Crystal record: MgLaNi2Ga2 (P-3m1)

MgLaNi2Ga2 was built from MgLaNi2Si2 (P-3m1) by replacing Si by Ga.

How was it computed?
We optimised the atoms and lattice with plane-wave r2SCAN, keeping the symmetry. For comparison we relaxed it with PBEsol.

Computing times, on virtual CPUs of a shared Intel Xeon server
Method | k-points | One run
r2SCAN | 12×12×6 | 1.7 min on 1 CPU
PBEsol | 12×12×6 | 68 s on 1 CPU
HSE06 | 10×10×5 | 59 s on 8 CPUs
One run is the wall time to compute the 6-atom cell from scratch, at fixed geometry with those k-points, plus any analysis of its bands, orbitals and charges, which differs between methods.

The properties listed below are for a state with no moment on Ni. The plasma energy is the unscreened one, from the bands' slopes on the Fermi surface, which was sampled on a fine grid of its own, and not on the k-mesh. It is not the plasmon's energy, which is shifted by transitions between bands. Among metals that have been measured, Drude fits to optical data mostly come within 10% of such values for simple and noble metals. They are up to about 40% lower for transition metals and their compounds, and lower still for strongly correlated ones. The mean over directions is a root mean square, and can be far from the value in any one direction: here the values in the basal plane and along c differ by a factor of up to 1.5. The resistivity is only the part that phonons cause in a perfect, ordered crystal, by the Boltzmann equation with harmonic phonons and no thermal expansion. In tests, half of 74 compounds measured 1.1 to 2 times r2SCAN's value, or 1.2 to 2.1 times PBEsol's, in part from their defects. A quarter measured more, carbides often several times as much, and a few about a third less than was computed. The mean over directions is the inverse of the mean conductivity, and is near a polycrystal's value.

Where are the atoms?
The crystal is trigonal (P-3m1). Its primitive cell in JSON:
{"lattice_angstrom": [[4.1978, 0.0, 0.0], [-2.0989, 3.6354, 0.0], [0.0, 0.0, 7.082]], "species": ["Mg", "Ga", "Ga", "Ni", "Ni", "La"], "fractional": [[0.0, 0.0, 0.5], [0.3333, 0.6667, 0.7063], [0.6667, 0.3333, 0.2937], [0.3333, 0.6667, 0.3599], [0.6667, 0.3333, 0.6401], [0.0, 0.0, 0.0]]}

What is known of its stability?
At 0 K, r2SCAN finds no imaginary vibration in a supercell of 192 atoms.

What does the calculation predict?
Formation energy (eV/atom): r2SCAN gives −0.495, PBEsol gives −0.478
Volume per atom (Å³): r2SCAN gives 18.01, PBEsol gives 17.57
Resistivity from phonons at 300 K (mean over directions), in μΩ cm: r2SCAN gives 27.3, PBEsol gives 30.7
Drude plasma energy (mean over directions), in eV: r2SCAN gives 4.27, PBEsol gives 4.16

It has no band gap in r2SCAN. It has none in HSE06 either.